Computed properties of Pb5Hg2Se2Te5 (R3m)

Pb5Hg2Se2Te5 was modelled from Pb5Cd2Se2Te5 (R3m; itself made from PbTe by substitution) by replacing Cd by Hg.

Method
The geometry is from r2SCAN (VASP, 450 eV cutoff) under symmetry constraints. Single-point runs followed with the hybrid HSE06 (VASP). Values from PBEsol (VASP) and the machine-learned potential MACE-MPA-0 follow a separate relaxation.

Computing times, on virtual CPUs of a shared Intel Xeon server
Method | k-points | One run
r2SCAN (VASP) | 6×6×6 | 5.7 min on 16 CPUs
PBEsol (VASP) | 6×6×6 | 2.8 min on 6 CPUs
HSE06 (VASP) | 3×3×3 | 14 min on 16 CPUs
MACE-MPA-0 | n/a | under 1 s on 1 CPU
One run is the wall time to compute the 14-atom cell from scratch, at fixed geometry with those k-points, plus any analysis of its bands, orbitals and charges, which differs between methods.

A machine-learned potential finds that this structure, once disturbed, distorts and gains at least 41 meV per atom. Spin-orbit coupling is left out of the properties listed below, though the crystal holds Hg, Pb and Te.

Structure
The crystal is trigonal, R3m (No. 160, hexagonal axes), with a = 4.487 Å, c = 76.399 Å. Its sites are Se 3a (0, 0, 0.8560), 3a (0, 0, 0.2860); Hg 3a (0, 0, 0.0712), 3a (0, 0, 0.4994); Te 3a (0, 0, 0.0006), 3a (0, 0, 0.7186), 3a (0, 0, 0.4296), 3a (0, 0, 0.1472), 3a (0, 0, 0.5707); Pb 3a (0, 0, 0.3577), 3a (0, 0, 0.7866), 3a (0, 0, 0.2093), 3a (0, 0, 0.9275), 3a (0, 0, 0.6397).

Properties
Band gap (eV): r2SCAN gives 0.15, HSE06 gives 0.36, PBEsol gives 0.00
Formation energy (eV/atom): r2SCAN gives −0.389, PBEsol gives −0.292, MACE-MPA-0 gives −0.334
Volume per atom (Å³): r2SCAN gives 31.72, PBEsol gives 30.11, MACE-MPA-0 gives 32.38

Stability
At 0 K, MACE-MPA-0 finds it unstable, with imaginary vibration at the zone centre (down to 27i cm⁻¹).